Relaxed structures from a DFT study of Cu on B's site in BN (P63/mmc)

They can include metastable forms and reference structures, such as a clean host or a free molecule. Learned potentials proposed many of the starting structures, and made any amorphous part.

A periodic cell (B47CuN48, charge +2, net moment 4 μB), relaxed in HSE06:
96
Lattice="3.7508 -6.4965 6.5286 -7.5016 0 6.5286 -5.001 -8.662 0" pbc="T T T"
B -2.491 -2.893 1.54
N 0.003 -1.466 1.546
N -2.503 -1.449 1.501
B -1.241 -0.767 1.53
B -3.744 -9.445 1.614
N -2.509 -5.78 1.637
B -1.249 -5.056 1.602
N -3.752 -3.595 1.561
N -1.251 -3.616 1.567
B 0.006 -2.912 1.56
N -6.357 -8.004 1.678
B -2.475 -7.21 1.681
B -3.728 -5.028 1.664
N -3.626 -8.052 1.933
N -5.024 -5.593 1.933
Cu -5.104 -7.277 2.709
N -4.994 -7.212 4.832
B -3.748 -12.273 4.889
N -2.498 -11.55 4.901
N -5 -11.549 4.897
B -7.506 -10.107 4.912
B -4.998 -10.112 4.93
B -2.494 -10.111 4.919
N -8.751 -9.383 4.899
N -6.249 -9.382 4.933
N -3.748 -9.385 4.944
N -1.248 -9.385 4.9
B -6.273 -7.95 4.943
B -3.722 -7.953 4.941
B -8.758 -7.942 4.911
B -1.241 -7.943 4.907
N -7.502 -7.216 4.935
N -2.494 -7.217 4.941
N 0.003 -7.22 4.876
B -7.507 -5.768 4.931
B -2.494 -5.769 4.932
B 0.001 -5.776 4.879
B -4.998 -5.74 4.945
N -1.249 -5.051 4.896
N 1.249 -5.052 4.876
N -6.251 -5.048 4.945
N -3.747 -5.047 4.945
B -6.253 -3.6 4.91
B -3.75 -3.6 4.916
B -1.252 -3.607 4.897
N -5.001 -2.884 4.895
N -2.501 -2.884 4.9
B -5.004 -1.442 4.886
B -3.787 -13.681 8.077
N -6.255 -12.263 8.112
N -3.761 -12.253 8.084
B -7.506 -11.548 8.127
B -5.018 -11.532 8.103
B -2.541 -11.506 8.142
N -9.989 -10.125 8.098
N -7.505 -10.103 8.129
N -5.005 -10.095 8.129
N -2.507 -10.077 8.084
B -8.743 -9.389 8.131
B -6.255 -9.378 8.136
B -3.767 -9.363 8.121
B -1.25 -9.363 8.09
N -8.746 -7.944 8.143
N -6.251 -7.938 8.137
N -3.756 -7.928 8.128
N -1.247 -7.93 8.085
B -7.492 -7.213 8.147
B -5.004 -7.211 8.148
B -2.504 -7.21 8.112
B 0 -7.214 8.055
N -7.508 -5.776 8.143
N -5 -5.771 8.142
N -2.498 -5.774 8.122
N -0.008 -5.771 8.057
B -6.251 -5.062 8.139
B -3.747 -5.055 8.139
B -1.259 -5.041 8.097
N -6.249 -3.621 8.125
N -3.749 -3.614 8.139
B -4.997 -2.911 8.127
B -7.504 -14.438 11.407
N -8.751 -13.717 11.409
N -6.25 -13.717 11.426
B -8.75 -12.275 11.413
B -6.252 -12.273 11.42
N -7.5 -11.552 11.417
N -5.001 -11.55 11.426
B -7.499 -10.109 11.41
B -5.001 -10.105 11.408
N -6.25 -9.386 11.397
N -3.75 -9.383 11.41
B -6.248 -7.942 11.394
B -3.752 -7.939 11.398
N -5 -7.217 11.396
N -2.501 -7.218 11.407
B -5.001 -5.774 11.397

A periodic cell (B47CuN48, charge +2), relaxed in DD-RSH-CAM:
96
Lattice="3.7508 -6.4965 6.5286 -7.5016 0 6.5286 -5.001 -8.662 0" pbc="T T T"
B -2.487 -2.89 1.549
N -2.505 -1.449 1.527
B -1.241 -0.771 1.548
B -3.743 -9.454 1.612
N -2.506 -5.778 1.602
B -1.243 -5.056 1.587
B -3.72 -5.024 1.634
N -3.751 -3.593 1.554
N -1.25 -3.618 1.57
B 0.006 -2.915 1.567
N 0.004 -1.47 1.56
N -6.347 -8.001 1.658
B -2.47 -7.206 1.654
N -3.619 -8.053 1.917
N -5.023 -5.575 1.93
Cu -5.112 -7.301 2.699
N -4.995 -7.213 4.826
B -3.749 -12.273 4.895
N -2.499 -11.55 4.905
N -5 -11.548 4.902
B -7.507 -10.108 4.914
B -4.998 -10.11 4.931
B -2.494 -10.111 4.918
N -8.751 -9.382 4.902
N -6.25 -9.382 4.931
N -3.748 -9.385 4.938
N -1.248 -9.385 4.903
B -6.273 -7.95 4.944
B -3.723 -7.953 4.937
B -8.759 -7.941 4.911
B -1.241 -7.943 4.908
N -7.501 -7.217 4.929
N -2.494 -7.217 4.93
N 0.002 -7.219 4.884
B -7.505 -5.768 4.927
B -2.494 -5.77 4.926
B 0.002 -5.774 4.886
B -4.998 -5.742 4.937
N -1.249 -5.051 4.896
N 1.25 -5.052 4.885
N -6.251 -5.048 4.934
N -3.747 -5.048 4.93
B -6.253 -3.6 4.908
B -3.75 -3.6 4.912
B -1.25 -3.608 4.901
N -5 -2.884 4.892
N -2.5 -2.884 4.901
B -5.004 -1.442 4.891
B -3.785 -13.683 8.088
N -6.256 -12.265 8.116
N -3.764 -12.252 8.09
B -7.506 -11.551 8.128
B -5.022 -11.531 8.107
B -2.553 -11.5 8.133
N -9.987 -10.127 8.095
N -7.502 -10.106 8.129
N -5.008 -10.094 8.131
N -2.51 -10.073 8.082
B -8.74 -9.395 8.123
B -6.256 -9.376 8.137
B -3.772 -9.36 8.123
B -1.252 -9.359 8.09
N -8.747 -7.947 8.128
N -6.254 -7.937 8.137
N -3.756 -7.928 8.13
N -1.25 -7.93 8.095
B -7.494 -7.213 8.14
B -5.005 -7.212 8.147
B -2.506 -7.207 8.117
B 0 -7.213 8.073
N -7.504 -5.778 8.136
N -5.003 -5.775 8.137
N -2.502 -5.772 8.124
N -0.007 -5.77 8.075
B -6.249 -5.061 8.135
B -3.752 -5.054 8.138
B -1.261 -5.043 8.104
N -6.249 -3.622 8.123
N -3.749 -3.615 8.137
B -4.997 -2.913 8.123
B -7.504 -14.437 11.41
N -8.752 -13.716 11.411
N -6.251 -13.715 11.429
B -8.751 -12.275 11.414
B -6.251 -12.271 11.422
N -7.5 -11.551 11.423
N -4.999 -11.549 11.427
B -7.498 -10.108 11.416
B -5.001 -10.104 11.414
N -6.25 -9.385 11.407
N -3.751 -9.382 11.415
B -6.248 -7.941 11.404
B -3.752 -7.938 11.407
N -5 -7.217 11.406
N -2.501 -7.217 11.414
B -5.001 -5.775 11.406

A periodic cell (B47CuN48, charge +1, net moment 1 μB), relaxed in DD-RSH-CAM:
96
Lattice="3.7508 -6.4965 6.5286 -7.5016 0 6.5286 -5.001 -8.662 0" pbc="T T T"
B -2.496 -2.882 1.549
N -2.512 -1.455 1.528
B -1.273 -0.721 1.531
B -3.735 -9.455 1.626
N -6.331 -7.976 1.562
B -2.442 -7.21 1.629
N -2.497 -5.779 1.559
B -3.724 -5.019 1.579
B -1.238 -5.047 1.562
N -3.747 -3.594 1.562
N -1.247 -3.611 1.56
B 0.004 -2.894 1.571
N 0 -1.45 1.566
N -5.017 -5.602 1.768
N -3.624 -8.022 1.871
Cu -5.124 -7.284 2.814
B -3.75 -12.274 4.896
N -2.499 -11.551 4.902
N -5 -11.547 4.903
B -7.508 -10.109 4.92
B -4.999 -10.112 4.936
B -2.491 -10.113 4.916
N -8.751 -9.382 4.907
N -6.251 -9.384 4.948
N -3.746 -9.386 4.939
N -1.248 -9.384 4.896
B -8.76 -7.942 4.911
B -1.238 -7.942 4.908
N -7.501 -7.218 4.94
N -4.995 -7.214 4.858
N -2.495 -7.218 4.933
N 0.003 -7.218 4.881
B -7.507 -5.769 4.929
B -2.493 -5.77 4.931
B 0.003 -5.774 4.887
N -1.25 -5.051 4.896
N 1.251 -5.053 4.881
N -6.251 -5.049 4.939
N -3.747 -5.047 4.943
B -6.253 -3.599 4.911
B -3.75 -3.599 4.92
B -1.249 -3.608 4.903
N -5.001 -2.884 4.904
N -2.5 -2.885 4.908
B -5.003 -1.441 4.894
B -6.277 -7.956 4.972
B -3.719 -7.955 4.954
B -4.998 -5.738 4.956
B -3.778 -13.728 8.049
N -6.26 -12.27 8.123
N -3.771 -12.265 8.064
B -7.503 -11.554 8.144
B -5.015 -11.544 8.104
B -2.558 -11.507 8.096
N -9.987 -10.132 8.144
N -7.501 -10.108 8.149
N -5.009 -10.099 8.132
N -2.519 -10.078 8.105
B -6.252 -9.382 8.147
B -3.768 -9.366 8.129
B -1.256 -9.368 8.103
N -8.727 -7.943 8.142
N -6.246 -7.937 8.143
N -3.759 -7.931 8.137
N -1.258 -7.935 8.108
B -7.482 -7.215 8.139
B -2.506 -7.215 8.13
B -0.007 -7.217 8.074
N -7.499 -5.775 8.124
N -5.005 -5.774 8.143
N -2.511 -5.777 8.134
N -0.03 -5.775 8.062
B -6.249 -5.053 8.138
B -3.753 -5.057 8.148
B -1.267 -5.052 8.106
N -6.249 -3.614 8.13
N -3.748 -3.618 8.149
B -4.992 -2.912 8.142
B -8.738 -9.395 8.151
B -5.001 -7.213 8.154
B -7.505 -14.437 11.408
N -8.75 -13.714 11.406
N -6.252 -13.715 11.427
B -8.75 -12.275 11.414
B -6.251 -12.272 11.419
N -7.499 -11.551 11.417
N -5 -11.549 11.425
B -7.498 -10.107 11.412
B -5.001 -10.103 11.412
N -6.25 -9.385 11.402
N -3.75 -9.382 11.416
B -6.248 -7.941 11.404
B -3.752 -7.937 11.409
N -5 -7.218 11.402
N -2.5 -7.217 11.416
B -4.999 -5.774 11.412

A periodic cell (B47CuN48, net moment 2 μB), relaxed in DD-RSH-CAM:
96
Lattice="3.7508 -6.4965 6.5286 -7.5016 0 6.5286 -5.001 -8.662 0" pbc="T T T"
N -2.516 -1.458 1.546
B -3.71 -9.415 1.634
N -2.502 -5.777 1.648
B -1.257 -5.059 1.61
B -3.754 -5.024 1.642
N -3.749 -3.584 1.551
N -1.251 -3.614 1.587
B -2.503 -2.891 1.556
B 0.001 -2.896 1.595
N 0.008 -1.457 1.609
B -1.259 -0.763 1.595
N -6.406 -8.023 1.714
B -2.471 -7.238 1.652
N -3.629 -8.026 1.772
N -5.018 -5.627 1.769
Cu -4.997 -7.221 2.623
B -3.749 -12.273 4.899
N -2.5 -11.55 4.899
N -5.001 -11.549 4.905
B -7.507 -10.108 4.91
B -5 -10.11 4.926
B -2.495 -10.111 4.91
N -8.753 -9.384 4.898
N -6.252 -9.385 4.931
N -3.749 -9.385 4.933
N -1.249 -9.384 4.894
B -6.272 -7.951 4.94
B -3.73 -7.951 4.933
B -8.76 -7.941 4.913
B -1.244 -7.943 4.902
N -7.504 -7.218 4.932
N -5.002 -7.218 4.851
N -2.498 -7.218 4.93
N 0.001 -7.218 4.885
B -7.507 -5.771 4.927
B -5.001 -5.751 4.934
B -2.497 -5.772 4.92
B 0.002 -5.774 4.89
N -6.252 -5.051 4.933
N -3.75 -5.05 4.933
N -1.25 -5.052 4.9
N 1.251 -5.053 4.89
B -6.253 -3.603 4.907
B -3.752 -3.604 4.91
B -1.25 -3.609 4.901
N -5.001 -2.886 4.897
N -2.501 -2.887 4.901
B -5.004 -1.442 4.893
B -3.8 -13.697 8.135
N -6.255 -12.268 8.128
N -3.762 -12.254 8.149
B -7.5 -11.552 8.126
B -5.006 -11.54 8.133
N -9.972 -10.141 8.092
N -7.49 -10.112 8.12
N -5.004 -10.096 8.126
N -2.519 -10.062 8.088
B -8.736 -9.394 8.107
B -6.248 -9.382 8.125
B -3.762 -9.36 8.107
B -1.255 -9.367 8.088
N -8.719 -7.95 8.101
N -6.243 -7.938 8.119
N -3.759 -7.922 8.114
N -1.258 -7.928 8.094
B -7.49 -7.22 8.117
B -5.004 -7.209 8.131
B -2.506 -7.211 8.113
B -0.01 -7.216 8.087
N -7.503 -5.777 8.133
N -5.007 -5.771 8.13
N -2.512 -5.773 8.124
N -0.035 -5.771 8.095
B -6.258 -5.054 8.133
B -3.755 -5.055 8.131
B -1.271 -5.046 8.116
N -6.249 -3.616 8.127
N -3.744 -3.62 8.123
B -4.99 -2.906 8.111
B -2.509 -11.498 8.164
B -7.504 -14.436 11.424
N -8.752 -13.715 11.41
N -6.252 -13.715 11.427
B -8.751 -12.274 11.425
B -6.254 -12.272 11.428
N -7.501 -11.55 11.418
N -5.001 -11.549 11.431
B -7.5 -10.108 11.416
B -5.002 -10.105 11.419
N -6.25 -9.384 11.407
N -3.751 -9.383 11.418
B -6.249 -7.94 11.409
B -3.751 -7.939 11.414
N -5 -7.218 11.409
N -2.501 -7.218 11.414
B -4.998 -5.774 11.416

A periodic cell (B47CuN48, charge -1, net moment 1 μB), relaxed in DD-RSH-CAM:
96
Lattice="3.7508 -6.4965 6.5286 -7.5016 0 6.5286 -5.001 -8.662 0" pbc="T T T"
N -3.751 -3.566 1.48
B -2.509 -2.882 1.492
N -2.528 -1.46 1.482
B -3.705 -9.428 1.646
B -1.274 -5.063 1.608
N -1.258 -3.617 1.562
B -0.009 -2.889 1.592
N -0.001 -1.461 1.633
B -1.287 -0.738 1.63
B -2.472 -7.257 1.662
N -2.514 -5.779 1.674
B -3.776 -4.995 1.693
N -3.596 -8.061 1.778
N -6.4 -8.028 1.803
N -5.022 -5.527 1.953
Cu -4.997 -7.255 2.641
B -3.748 -12.273 4.906
N -5 -11.55 4.913
N -2.5 -11.55 4.903
B -7.504 -10.106 4.914
B -5.001 -10.109 4.936
B -2.498 -10.109 4.916
N -8.752 -9.383 4.898
N -6.252 -9.386 4.95
N -3.75 -9.386 4.948
N -1.25 -9.383 4.887
B -8.756 -7.939 4.919
B -1.247 -7.941 4.895
N -7.503 -7.216 4.95
N -5 -7.217 4.927
N -2.499 -7.217 4.932
N 0 -7.217 4.876
B -7.505 -5.771 4.94
B -2.498 -5.772 4.926
B 0.003 -5.773 4.891
N -1.249 -5.052 4.901
N 1.252 -5.053 4.89
B -6.253 -3.605 4.915
B -3.751 -3.605 4.913
B -1.25 -3.609 4.904
N -5.001 -2.886 4.897
N -2.5 -2.886 4.902
B -5.003 -1.442 4.893
B -6.266 -7.948 4.958
B -3.737 -7.95 4.952
B -5.003 -5.757 4.953
N -6.254 -5.049 4.959
N -3.749 -5.05 4.95
N -2.534 -10.04 8.048
B -1.262 -9.36 8.03
N -1.269 -7.922 8.037
B -0.015 -7.213 8.036
N -6.256 -12.272 8.129
B -7.498 -11.558 8.124
N -9.965 -10.161 8.079
N -7.488 -10.118 8.118
N -5.006 -10.101 8.127
B -8.737 -9.402 8.097
B -6.247 -9.389 8.123
B -3.77 -9.354 8.084
N -8.704 -7.957 8.088
N -6.239 -7.943 8.119
N -3.765 -7.917 8.094
B -7.486 -7.224 8.112
B -5.006 -7.208 8.123
B -2.511 -7.209 8.08
N -7.508 -5.78 8.131
N -5.015 -5.772 8.129
N -2.521 -5.773 8.104
N -0.047 -5.772 8.065
B -6.268 -5.053 8.13
B -3.761 -5.06 8.123
B -1.272 -5.052 8.097
N -6.255 -3.619 8.124
N -3.744 -3.628 8.121
B -4.99 -2.917 8.106
B -3.785 -13.731 8.199
N -3.759 -12.257 8.222
B -4.996 -11.552 8.154
B -2.508 -11.472 8.244
B -7.503 -14.435 11.431
N -8.751 -13.714 11.415
N -6.251 -13.713 11.43
B -8.751 -12.273 11.429
B -6.254 -12.27 11.433
N -7.502 -11.548 11.417
N -5.002 -11.548 11.438
B -7.501 -10.106 11.414
B -5.002 -10.104 11.42
N -6.251 -9.382 11.399
N -3.751 -9.382 11.418
B -6.25 -7.939 11.405
B -3.75 -7.938 11.415
N -5 -7.218 11.403
N -2.5 -7.217 11.412
B -4.998 -5.774 11.423

A periodic cell (B47CuN48, charge +2, net moment 4 μB), relaxed in DD-RSH-CAM:
96
Lattice="3.7508 -6.4965 6.5286 -7.5016 0 6.5286 -5.001 -8.662 0" pbc="T T T"
N -2.494 -5.779 1.544
N -1.246 -3.614 1.548
B -2.49 -2.895 1.546
B 0.006 -2.907 1.542
N -2.512 -1.458 1.536
N 0.002 -1.453 1.523
B -1.268 -0.785 1.53
B -3.724 -9.454 1.571
B -2.43 -7.211 1.59
B -1.233 -5.052 1.552
B -3.71 -5.009 1.563
N -3.744 -3.588 1.554
N -6.36 -8 1.72
N -3.635 -8.014 1.791
N -5.01 -5.591 1.777
Cu -5.031 -7.256 2.847
B -3.75 -12.272 4.897
N -2.498 -11.551 4.907
N -5.001 -11.549 4.905
B -7.509 -10.109 4.924
B -5 -10.114 4.945
B -2.492 -10.112 4.919
N -8.753 -9.383 4.905
N -6.252 -9.385 4.95
N -3.748 -9.386 4.949
N -1.249 -9.385 4.896
B -8.761 -7.943 4.917
B -1.239 -7.945 4.907
N -7.503 -7.217 4.941
N -4.999 -7.215 4.891
N -2.496 -7.218 4.94
N 0.002 -7.218 4.884
B -7.507 -5.767 4.938
B -2.495 -5.769 4.941
B 0.001 -5.775 4.888
N -1.251 -5.052 4.9
N 1.25 -5.052 4.894
B -6.254 -3.598 4.915
B -3.751 -3.598 4.925
B -1.252 -3.609 4.904
N -5.002 -2.885 4.903
N -2.501 -2.885 4.906
B -5.004 -1.442 4.895
B -6.28 -7.957 4.986
B -3.719 -7.957 4.981
B -5 -5.737 4.987
N -6.251 -5.048 4.951
N -3.749 -5.047 4.955
B -3.825 -13.698 8.069
N -6.26 -12.271 8.115
N -3.765 -12.267 8.055
B -7.506 -11.551 8.136
B -5.025 -11.538 8.086
B -2.552 -11.493 8.085
N -9.986 -10.132 8.111
N -7.499 -10.108 8.137
N -5.007 -10.103 8.117
N -2.52 -10.071 8.096
B -8.735 -9.396 8.129
B -6.251 -9.382 8.138
B -3.773 -9.359 8.119
B -1.255 -9.367 8.097
N -8.722 -7.946 8.119
N -6.245 -7.942 8.138
N -3.759 -7.926 8.13
N -1.257 -7.934 8.106
B -7.477 -7.215 8.132
B -2.51 -7.21 8.128
B -0.017 -7.22 8.085
N -7.498 -5.777 8.12
N -5.007 -5.772 8.147
N -2.516 -5.774 8.137
N -0.033 -5.773 8.082
B -6.25 -5.054 8.134
B -3.759 -5.054 8.148
B -1.282 -5.047 8.113
N -6.25 -3.613 8.115
N -3.748 -3.616 8.145
B -4.992 -2.914 8.126
B -5.005 -7.21 8.152
B -7.503 -14.437 11.42
N -8.752 -13.715 11.443
N -6.252 -13.716 11.433
B -8.749 -12.272 11.423
B -6.252 -12.271 11.421
N -5 -11.55 11.424
N -7.5 -11.55 11.422
B -7.497 -10.106 11.409
B -5 -10.104 11.408
N -6.249 -9.385 11.399
N -3.751 -9.381 11.412
B -6.25 -7.942 11.4
B -3.752 -7.938 11.409
N -5.001 -7.217 11.414
N -2.501 -7.217 11.424
B -5.002 -5.775 11.413

A periodic cell (B47CuN48, charge +2, net moment 2 μB), relaxed in HSE06:
96
Lattice="3.7508 -6.4965 6.5286 -7.5016 0 6.5286 -5.001 -8.662 0" pbc="T T T"
N -1.248 -3.617 1.546
B -2.49 -2.895 1.544
B 0.006 -2.912 1.541
N -2.506 -1.454 1.516
N 0.001 -1.461 1.527
B -1.256 -0.776 1.52
B -3.736 -9.45 1.594
B -2.455 -7.206 1.635
N -2.504 -5.777 1.582
B -1.24 -5.057 1.567
B -3.723 -5.018 1.606
N -3.745 -3.589 1.567
N -6.361 -8.006 1.716
N -5.016 -5.597 1.825
N -3.644 -8.026 1.853
Cu -5.059 -7.262 2.791
N -4.998 -7.214 4.846
B -3.751 -12.272 4.897
N -2.499 -11.552 4.911
N -5.001 -11.547 4.899
B -7.509 -10.109 4.914
B -4.999 -10.111 4.933
B -2.492 -10.112 4.92
N -8.753 -9.382 4.898
N -6.252 -9.386 4.936
N -3.746 -9.386 4.943
N -1.248 -9.385 4.898
B -8.76 -7.942 4.91
B -1.239 -7.943 4.906
N -7.502 -7.218 4.928
N -2.495 -7.219 4.936
N 0.002 -7.217 4.881
B -7.506 -5.769 4.925
B -2.496 -5.771 4.931
B 0.001 -5.774 4.885
N -1.251 -5.052 4.894
N 1.251 -5.052 4.891
N -6.252 -5.048 4.938
N -3.748 -5.047 4.945
B -6.254 -3.599 4.906
B -3.751 -3.599 4.916
B -1.25 -3.609 4.897
N -5.002 -2.885 4.895
N -2.499 -2.886 4.899
B -5.004 -1.443 4.889
B -6.278 -7.957 4.953
B -3.72 -7.955 4.951
B -4.999 -5.739 4.952
B -3.805 -13.688 8.06
N -6.257 -12.269 8.117
N -3.763 -12.259 8.056
B -7.505 -11.549 8.139
B -5.022 -11.533 8.089
B -2.545 -11.498 8.108
N -9.991 -10.129 8.11
N -7.504 -10.104 8.14
N -5.005 -10.096 8.12
N -2.515 -10.072 8.1
B -8.742 -9.393 8.137
B -6.253 -9.38 8.141
B -3.768 -9.357 8.123
B -1.253 -9.37 8.105
N -8.737 -7.945 8.135
N -6.248 -7.94 8.143
N -3.753 -7.923 8.138
N -1.245 -7.934 8.107
B -7.485 -7.215 8.141
B -2.5 -7.212 8.133
B -0.007 -7.217 8.075
N -7.501 -5.778 8.127
N -2.509 -5.776 8.144
N -0.02 -5.771 8.069
B -6.248 -5.058 8.137
B -1.274 -5.045 8.114
N -6.248 -3.618 8.114
B -4.993 -2.914 8.126
B -5.003 -7.212 8.158
N -5.002 -5.774 8.155
B -3.753 -5.054 8.155
N -3.746 -3.615 8.15
B -7.503 -14.437 11.425
N -8.752 -13.715 11.445
N -6.252 -13.715 11.434
B -8.749 -12.272 11.43
B -6.251 -12.272 11.422
N -7.5 -11.55 11.424
N -4.999 -11.55 11.421
B -7.498 -10.107 11.41
B -5.001 -10.104 11.405
N -6.25 -9.384 11.398
N -3.751 -9.382 11.409
B -6.25 -7.941 11.4
B -3.752 -7.939 11.406
N -5.001 -7.218 11.412
N -2.501 -7.217 11.421
B -5.002 -5.776 11.418

A periodic cell (B47CuN48, charge +1, net moment 1 μB), relaxed in HSE06:
96
Lattice="3.7508 -6.4965 6.5286 -7.5016 0 6.5286 -5.001 -8.662 0" pbc="T T T"
N -2.502 -1.445 1.532
B -3.732 -9.447 1.623
N -6.332 -7.983 1.628
B -2.472 -7.217 1.635
N -2.511 -5.78 1.589
B -1.251 -5.057 1.575
B -3.736 -5.027 1.62
N -3.75 -3.592 1.569
N -1.254 -3.617 1.563
B -2.495 -2.885 1.551
B 0.002 -2.908 1.569
N 0.005 -1.464 1.565
B -1.243 -0.746 1.551
N -5.029 -5.612 1.842
N -3.627 -8.044 1.858
Cu -5.105 -7.269 2.734
N -4.996 -7.215 4.844
B -3.749 -12.273 4.894
N -2.499 -11.551 4.903
N -5 -11.547 4.898
B -7.507 -10.108 4.908
B -4.998 -10.11 4.927
B -2.492 -10.111 4.915
N -8.752 -9.382 4.897
N -6.251 -9.384 4.929
N -3.747 -9.386 4.939
N -1.247 -9.384 4.896
B -6.273 -7.952 4.94
B -3.724 -7.953 4.936
B -8.759 -7.942 4.908
B -1.241 -7.942 4.904
N -7.502 -7.218 4.93
N -2.495 -7.218 4.933
N 0.003 -7.218 4.879
B -7.506 -5.77 4.924
B -2.495 -5.772 4.925
B 0.002 -5.774 4.883
B -4.999 -5.744 4.937
N -1.25 -5.051 4.893
N 1.251 -5.052 4.882
N -6.252 -5.049 4.936
N -3.747 -5.048 4.936
B -6.253 -3.601 4.908
B -3.751 -3.601 4.912
B -1.249 -3.608 4.896
N -5.001 -2.885 4.897
N -2.5 -2.886 4.899
B -5.003 -1.441 4.889
B -3.775 -13.692 8.087
N -6.257 -12.268 8.123
N -3.767 -12.252 8.099
B -7.504 -11.552 8.138
B -5.019 -11.534 8.113
B -2.546 -11.497 8.146
N -9.983 -10.138 8.12
N -7.501 -10.109 8.139
N -5.009 -10.094 8.131
N -2.518 -10.068 8.112
B -8.743 -9.395 8.134
B -6.257 -9.379 8.14
B -3.769 -9.359 8.127
B -1.254 -9.366 8.11
N -8.739 -7.948 8.127
N -6.25 -7.937 8.137
N -3.756 -7.924 8.134
N -1.25 -7.931 8.108
B -7.494 -7.217 8.134
B -5.004 -7.21 8.149
B -2.501 -7.211 8.128
B -0.001 -7.213 8.081
N -7.507 -5.778 8.126
N -5.003 -5.773 8.144
N -2.501 -5.774 8.135
N -0.01 -5.77 8.077
B -6.253 -5.06 8.136
B -3.749 -5.058 8.145
B -1.258 -5.046 8.111
N -6.251 -3.621 8.125
N -3.747 -3.621 8.143
B -4.994 -2.914 8.13
B -7.505 -14.437 11.415
N -8.751 -13.714 11.415
N -6.252 -13.715 11.427
B -8.75 -12.274 11.418
B -6.252 -12.272 11.42
N -7.5 -11.55 11.418
N -5 -11.549 11.424
B -7.498 -10.107 11.411
B -5 -10.104 11.411
N -6.25 -9.385 11.4
N -3.75 -9.382 11.414
B -6.249 -7.941 11.4
B -3.752 -7.938 11.407
N -5 -7.217 11.403
N -2.5 -7.218 11.414
B -5 -5.774 11.411

A periodic cell (B47CuN48, charge -2), relaxed in HSE06:
96
Lattice="3.7508 -6.4965 6.5286 -7.5016 0 6.5286 -5.001 -8.662 0" pbc="T T T"
N -3.751 -3.583 1.496
B -2.51 -2.883 1.508
N -2.525 -1.459 1.496
B -1.267 -5.056 1.608
N -1.253 -3.608 1.569
B -0.005 -2.873 1.603
B -3.719 -9.381 1.678
B -2.489 -7.248 1.684
N -2.496 -5.772 1.675
B -3.777 -5.029 1.689
N -0.001 -1.45 1.66
B -1.283 -0.711 1.669
N -3.624 -8.016 1.823
N -6.385 -8.012 1.858
N -5.006 -5.614 1.904
Cu -4.996 -7.236 2.945
B -3.748 -12.273 4.905
N -4.999 -11.553 4.9
N -2.499 -11.551 4.9
B -7.499 -10.106 4.88
B -5.001 -10.109 4.902
B -2.503 -10.107 4.895
N -8.752 -9.384 4.874
N -6.252 -9.391 4.908
N -3.75 -9.392 4.908
N -1.25 -9.383 4.87
B -8.754 -7.938 4.896
B -6.257 -7.942 4.863
B -3.746 -7.943 4.853
B -1.251 -7.938 4.874
N -7.511 -7.215 4.912
N -2.492 -7.214 4.897
N 0.003 -7.218 4.87
B -7.505 -5.774 4.907
B -5.002 -5.768 4.862
B -2.497 -5.773 4.889
B 0.003 -5.774 4.888
N -1.246 -5.051 4.886
N 1.252 -5.053 4.895
N -6.258 -5.046 4.914
N -3.744 -5.048 4.905
B -6.252 -3.609 4.886
B -3.749 -3.611 4.877
B -1.248 -3.609 4.885
N -5 -2.886 4.87
N -2.499 -2.888 4.875
B -5.001 -1.442 4.877
N -5.001 -7.218 4.974
B -1.257 -9.375 8.042
N -1.268 -7.931 8.046
B -0.012 -7.217 8.042
N -6.255 -12.273 8.124
B -7.495 -11.555 8.116
N -9.972 -10.141 8.083
N -7.488 -10.114 8.111
N -5.002 -10.103 8.126
N -2.522 -10.067 8.061
B -8.74 -9.391 8.093
B -6.243 -9.387 8.116
B -3.757 -9.369 8.088
N -8.708 -7.949 8.086
N -6.238 -7.942 8.117
N -3.761 -7.926 8.101
B -7.487 -7.221 8.105
B -5.002 -7.21 8.116
B -2.509 -7.214 8.081
N -7.5 -5.776 8.127
N -5.009 -5.771 8.125
N -2.519 -5.774 8.101
N -0.045 -5.776 8.062
B -3.759 -5.056 8.115
B -1.266 -5.055 8.092
B -6.262 -5.048 8.124
N -6.25 -3.612 8.124
N -3.743 -3.621 8.113
B -4.992 -2.899 8.104
B -3.766 -13.742 8.225
N -3.761 -12.265 8.228
B -4.988 -11.557 8.153
B -2.484 -11.52 8.239
B -7.503 -14.435 11.441
N -8.751 -13.716 11.428
N -6.254 -13.712 11.427
B -8.753 -12.275 11.441
B -6.255 -12.269 11.433
N -7.504 -11.549 11.42
N -5.004 -11.547 11.429
B -7.504 -10.106 11.41
B -5.004 -10.105 11.415
N -6.252 -9.382 11.397
N -3.753 -9.383 11.411
B -6.249 -7.938 11.409
B -3.75 -7.939 11.42
N -4.999 -7.217 11.414
N -2.501 -7.218 11.414
B -4.998 -5.773 11.44
